Crystal record: MgCuSb (P63/mmc)

MgCuSb was built from CaCuSb (P63/mmc) by replacing Ca by Mg.

How was it computed?
The geometry is from r2SCAN (VASP, 520 eV cutoff) under symmetry constraints. Values from the machine-learned potential PET-MAD-S 1.6 follow a separate relaxation.

Computing times, on virtual CPUs of a shared AMD EPYC server
Method | k-points | One run
r2SCAN (VASP) | 10×10×5 | not given
r2SCAN (GPAW) | 10×10×5 | 2.6 min on 6 CPUs
r2SCAN+rVV10 (VASP) | 10×10×5 | not given
HSEsol (VASP) | 6×6×3 | not given
HSE06 (VASP) | 6×6×3 | not given
PET-MAD-S 1.6 | n/a | under 1 s on 1 CPU
One run is the wall time to compute the 6-atom cell from scratch, at fixed geometry with those k-points, plus any analysis of its bands, orbitals and charges, which differs between methods.

A machine-learned potential finds that this structure, once disturbed, distorts and gains at least 78 meV per atom. The density of states is a broadened average over interpolated bands, and can be 20% or more from the value at the Fermi level itself.

Where are the atoms?
{"space_group": "P63/mmc (No. 194)", "abc_angstrom": [4.341, 4.341, 7.495], "angles": [90, 90, 120], "sites": [["Mg", "2a", 0, 0, 0], ["Cu", "2c", 0.3333, 0.6667, 0.25], ["Sb", "2d", 0.6667, 0.3333, 0.25]]}

What does the calculation predict?
Method | Formation energy (eV/atom) | Volume per atom (Å³) | Density of states at E_F (states/eV per atom) | Highest phonon at Γ (cm⁻¹)
r2SCAN | −0.148 | 20.39 | 0.11 | n/a
PET-MAD-S 1.6 | −0.145 | 20.50 | n/a | 218

It has no band gap in r2SCAN.

What is known of its stability?
At 0 K, local-orbital vdW-DF-cx in the program SIESTA finds it unstable, with imaginary vibration at the zone centre (down to 104i cm⁻¹).